Computed properties of La2CoAg (P2/m)

La2CoAg was derived from La2CoAg (P21/m) by relaxing it anew from a structure of space group P2/m.

VASP relaxed the cell in r2SCAN, with PBE PAW potentials (Co, Ag, La), a 450 eV cutoff, Gaussian smearing of 0.1 eV. A copy was also relaxed with PBEsol (VASP) and the machine-learned potential PET-OMat-S.

Computing times, on virtual CPUs of a shared Intel Xeon server
Method | k-points | One run
r2SCAN (VASP) | 10×10×5 | 4.1 min on 4 CPUs
PBEsol (VASP) | 10×10×5 | 90 s on 2 CPUs
MVS (VASP) | 10×10×5 | 9.2 min on 2 CPUs
PET-OMat-S | n/a | under 1 s on 1 CPU
One run is the wall time to compute the 4-atom cell from scratch, at fixed geometry with those k-points, plus any analysis of its bands, orbitals and charges, which differs between methods.

A machine-learned potential finds that this structure, once disturbed, distorts and gains at least 28 meV per atom. The properties listed below are for a state with no moment on Co. The Fermi velocity is from interpolated bands, which at times puts it 10 to 20% too low. The density of states is a broadened average over interpolated bands, and can be 20% or more from the value at the Fermi level itself.

The crystal is monoclinic, P2/m (No. 10), with a = 3.649 Å, b = 3.575 Å, c = 7.532 Å, β = 97.4°. Its sites are Co 1b (0, 1/2, 0); Ag 1f (0, 1/2, 1/2); La 2m (0.424, 0, 0.216).

Property | Method and value
Formation energy (eV/atom) | r2SCAN gives −0.062, PBEsol gives −0.107, PET-OMat-S gives −0.143
Volume per atom (Å³) | r2SCAN gives 24.36, PBEsol gives 23.17, PET-OMat-S gives 24.76
Density of states at E_F (states/eV per atom) | r2SCAN gives 0.85, PBEsol gives 0.91
Mean Fermi velocity (10⁵ m/s) | r2SCAN gives 3.6, PBEsol gives 3.5

It has no band gap in r2SCAN, and the states at the Fermi level are mainly Co d and La d. r2SCAN in the program GPAW has no result, as it didn't converge within the allowed steps.

At 0 K, PET-OMat-S finds almost no stiffness against one strain. In r2SCAN another structure, of space group P21/m, lies 60 meV/atom lower.